Relaxed structures: FeAl

The amount of Pt in FeAl was varied, by putting it in place of one Fe atom in cells of 32, 16 and 8 atoms. In each cell the atoms and the lattice relaxed.

FeAl (Pm-3m), spin-polarized, relaxed in AM05 (Quantum ESPRESSO):
{"group": "Pm-3m", "cell": {"a": 2.843}, "sites": [["Al", "1b", 0.5, 0.5, 0.5], ["Fe", "1a", 0, 0, 0]]}

Pt substituting for Fe in FeAl (Pm-3m), 6.25% Pt, spin-polarized, relaxed in r2SCAN (our DFT code) (doubtful):
{"group": "Fm-3m", "cell": {"a": 11.705}, "sites": [["Al", "32f", 0.1255, 0.1255, 0.3745], ["Al", "32f", 0.1283, 0.1283, 0.1283], ["Fe", "4b", 0, 0, 0.5], ["Fe", "8c", 0.25, 0.25, 0.25], ["Fe", "24d", 0, 0.25, 0.25], ["Fe", "24e", 0, 0, 0.2493], ["Pt", "4a", 0, 0, 0]]}

Pt substituting for Fe in FeAl (Pm-3m), 6.25% Pt, spin-polarized, relaxed in PBEsol (our DFT code):
{"group": "Fm-3m", "cell": {"a": 11.43}, "sites": [["Al", "32f", 0.125, 0.125, 0.375], ["Al", "32f", 0.1286, 0.1286, 0.1286], ["Fe", "4b", 0, 0, 0.5], ["Fe", "8c", 0.25, 0.25, 0.25], ["Fe", "24d", 0, 0.25, 0.25], ["Fe", "24e", 0, 0, 0.2508], ["Pt", "4a", 0, 0, 0]]}

Pt substituting for Fe in FeAl (Pm-3m), 12.5% Pt, spin-polarized, relaxed in r2SCAN (our DFT code) (doubtful):
{"group": "Pm-3m", "cell": {"a": 5.875}, "sites": [["Al", "8g", 0.2565, 0.2565, 0.2565], ["Fe", "1b", 0.5, 0.5, 0.5], ["Fe", "3c", 0, 0.5, 0.5], ["Fe", "3d", 0, 0, 0.5], ["Pt", "1a", 0, 0, 0]]}

Pt substituting for Fe in FeAl (Pm-3m), 12.5% Pt, spin-polarized, relaxed in PBEsol (our DFT code):
{"group": "Pm-3m", "cell": {"a": 5.739}, "sites": [["Al", "8g", 0.2568, 0.2568, 0.2568], ["Fe", "1b", 0.5, 0.5, 0.5], ["Fe", "3c", 0, 0.5, 0.5], ["Fe", "3d", 0, 0, 0.5], ["Pt", "1a", 0, 0, 0]]}

Pt substituting for Fe in FeAl (Pm-3m), 25% Pt, spin-polarized, relaxed in r2SCAN (our DFT code) (doubtful: the cells may be in different spin or electronic states, so their differences needn't come from the stated change):
{"group": "Im-3m", "cell": {"a": 5.934}, "sites": [["Al", "8c", 0.25, 0.25, 0.25], ["Fe", "6b", 0, 0, 0.5], ["Pt", "2a", 0, 0, 0]]}

Pt substituting for Fe in FeAl (Pm-3m), 25% Pt, spin-polarized, relaxed in PBEsol (our DFT code):
{"group": "Im-3m", "cell": {"a": 5.792}, "sites": [["Al", "8c", 0.25, 0.25, 0.25], ["Fe", "6b", 0, 0, 0.5], ["Pt", "2a", 0, 0, 0]]}

Pt substituting for Fe in FeAl (Pm-3m), 25% Pt, spin-polarized, relaxed in AM05 (Quantum ESPRESSO):
{"group": "Im-3m", "cell": {"a": 5.787}, "sites": [["Al", "8c", 0.25, 0.25, 0.25], ["Fe", "6b", 0, 0, 0.5], ["Pt", "2a", 0, 0, 0]]}

Pt substituting for Fe in FeAl (Pm-3m), 25% Pt, spin-polarized, relaxed in r2SCAN+rVV10 (VASP) (doubtful: the cells may be in different spin or electronic states, so their differences needn't come from the stated change):
{"group": "Im-3m", "cell": {"a": 5.916}, "sites": [["Al", "8c", 0.25, 0.25, 0.25], ["Fe", "6b", 0, 0, 0.5], ["Pt", "2a", 0, 0, 0]]}

Pt substituting for Fe in FeAl (Pm-3m), 25% Pt, spin-polarized, relaxed in HSE06 (our DFT code) (doubtful: the cells may be in different spin or electronic states, so their differences needn't come from the stated change):
{"group": "Im-3m", "cell": {"a": 5.989}, "sites": [["Al", "8c", 0.25, 0.25, 0.25], ["Fe", "6b", 0, 0, 0.5], ["Pt", "2a", 0, 0, 0]]}
